Relaxed structures: Li3YBi2

In Li3YBi2, every Y atom was replaced by Sc, Er or Lu. Each began in the structure of Li3YBi2, and the atoms and the lattice relaxed within its symmetry.

Li3YBi2 (P-3m1), relaxed in PBEsol (VASP):
{"group": "P-3m1", "cell": {"a": 4.598, "c": 7.176}, "sites": [["Bi", "2d", "1/3", "2/3", 0.7464], ["Li", "1a", 0, 0, 0], ["Li", "2d", "1/3", "2/3", 0.1529], ["Y", "1b", 0, 0, 0.5]]}

Li3YBi2 (P-3m1), relaxed in r2SCAN (VASP):
{"group": "P-3m1", "cell": {"a": 4.625, "c": 7.309}, "sites": [["Bi", "2d", "1/3", "2/3", 0.7474], ["Li", "1a", 0, 0, 0], ["Li", "2d", "1/3", "2/3", 0.1461], ["Y", "1b", 0, 0, 0.5]]}

Li3ScBi2 (P-3m1), relaxed in r2SCAN (VASP):
{"group": "P-3m1", "cell": {"a": 4.563, "c": 6.998}, "sites": [["Bi", "2d", "1/3", "2/3", 0.7358], ["Li", "1a", 0, 0, 0], ["Li", "2d", "1/3", "2/3", 0.1573], ["Sc", "1b", 0, 0, 0.5]]}

Li3LuBi2 (P-3m1), relaxed in r2SCAN (VASP):
{"group": "P-3m1", "cell": {"a": 4.602, "c": 7.205}, "sites": [["Bi", "2d", "1/3", "2/3", 0.7431], ["Li", "1a", 0, 0, 0], ["Li", "2d", "1/3", "2/3", 0.1517], ["Lu", "1b", 0, 0, 0.5]]}

Li3ScBi2 (P-3m1), held on the lattice of Li3YBi2, relaxed in PBEsol (VASP):
{"group": "P-3m1", "cell": {"a": 4.598, "c": 7.176}, "sites": [["Bi", "2d", "1/3", "2/3", 0.7305], ["Li", "1a", 0, 0, 0], ["Li", "2d", "1/3", "2/3", 0.1575], ["Sc", "1b", 0, 0, 0.5]]}

Li3ScBi2 (P-3m1), held on the lattice of Li3YBi2, relaxed in r2SCAN (VASP):
{"group": "P-3m1", "cell": {"a": 4.625, "c": 7.313}, "sites": [["Bi", "2d", "1/3", "2/3", 0.7329], ["Li", "1a", 0, 0, 0], ["Li", "2d", "1/3", "2/3", 0.1494], ["Sc", "1b", 0, 0, 0.5]]}
